Relaxed structures: WS2

A uniaxial stress strained WS2 along [11-20]. Positive strain is tensile. The atoms and the rest of the lattice relaxed, so that the only stress is the imposed one.

WS2 (R3m), relaxed in optB88-vdW (CP2K):
{"group": "R3m", "cell": {"a": 3.196, "c": 18.74}, "sites": [["S", "3a", 0, 0, 0.2499], ["S", "3a", 0, 0, 0.4181], ["W", "3a", 0, 0, 0.0007]]}

WS2 (R3m), -1.6% uniaxial strain along [11-20], relaxed in PBE+D3(BJ) (VASP):
{"group": "Cm", "cell": {"a": 5.486, "b": 3.107, "c": 6.317, "beta": 106.58}, "sites": [["S", "2a", 0.0806, 0.5, 0.737], ["S", "2a", 0.2521, 0.5, 0.2589], ["W", "2a", 0.4986, 0.5, 0.998]]}

WS2 (R3m), -1.6% uniaxial strain along [11-20], relaxed in optB88-vdW (CP2K):
{"group": "Cm", "cell": {"a": 5.556, "b": 3.145, "c": 6.529, "beta": 106.2}, "sites": [["S", "2a", 0.0836, 0.5, 0.7456], ["S", "2a", 0.2491, 0.5, 0.2503], ["W", "2a", 0.4986, 0.5, 0.998]]}

WS2 (R3m), -0.8% uniaxial strain along [11-20], relaxed in PBE+D3(BJ) (VASP):
{"group": "Cm", "cell": {"a": 5.477, "b": 3.132, "c": 6.311, "beta": 106.69}, "sites": [["S", "2a", 0.0799, 0.5, 0.7372], ["S", "2a", 0.2525, 0.5, 0.2587], ["W", "2a", 0.499, 0.5, 0.998]]}

WS2 (R3m), -0.8% uniaxial strain along [11-20], relaxed in optB88-vdW (CP2K):
{"group": "Cm", "cell": {"a": 5.546, "b": 3.171, "c": 6.522, "beta": 106.32}, "sites": [["S", "2a", 0.0828, 0.5, 0.7457], ["S", "2a", 0.2496, 0.5, 0.2502], ["W", "2a", 0.499, 0.5, 0.998]]}

WS2 (R3m), +0.8% uniaxial strain along [11-20], relaxed in PBE+D3(BJ) (VASP):
{"group": "Cm", "cell": {"a": 5.459, "b": 3.182, "c": 6.298, "beta": 106.92}, "sites": [["S", "2a", 0.0783, 0.5, 0.7375], ["S", "2a", 0.2532, 0.5, 0.2583], ["W", "2a", 0.4997, 0.5, 0.998]]}

WS2 (R3m), +0.8% uniaxial strain along [11-20], relaxed in optB88-vdW (CP2K):
{"group": "Cm", "cell": {"a": 5.526, "b": 3.222, "c": 6.507, "beta": 106.59}, "sites": [["S", "2a", 0.081, 0.5, 0.7458], ["S", "2a", 0.2506, 0.5, 0.2501], ["W", "2a", 0.4997, 0.5, 0.998]]}

WS2 (R3m), +1.6% uniaxial strain along [11-20], relaxed in PBE+D3(BJ) (VASP):
{"group": "Cm", "cell": {"a": 5.449, "b": 3.208, "c": 6.293, "beta": 107.04}, "sites": [["S", "2a", 0.0775, 0.5, 0.7377], ["S", "2a", 0.2536, 0.5, 0.2582], ["W", "2a", 0.0002, 0, 0.998]]}

WS2 (R3m), +1.6% uniaxial strain along [11-20], relaxed in optB88-vdW (CP2K):
{"group": "Cm", "cell": {"a": 5.515, "b": 3.247, "c": 6.5, "beta": 106.73}, "sites": [["S", "2a", 0.0801, 0.5, 0.7459], ["S", "2a", 0.2511, 0.5, 0.25], ["W", "2a", 0.0001, 0, 0.998]]}

WS2 (R3m), +1.6% uniaxial strain along [11-20], other dimensions held, relaxed in PBE+D3(BJ) (VASP):
{"group": "Cm", "cell": {"a": 5.468, "b": 3.208, "c": 6.305, "beta": 106.8}, "sites": [["S", "2a", 0.2479, 0, 0.7429], ["S", "2a", 0.4208, 0, 0.2612], ["W", "2a", 0.5, 0.5, 0.002]]}

WS2 (R3m), +1.6% uniaxial strain along [11-20], other dimensions held, relaxed in optB88-vdW (CP2K):
{"group": "Cm", "cell": {"a": 5.536, "b": 3.247, "c": 6.515, "beta": 106.45}, "sites": [["S", "2a", 0.2506, 0, 0.7512], ["S", "2a", 0.418, 0, 0.253], ["W", "2a", 0.0001, 0, 0.002]]}
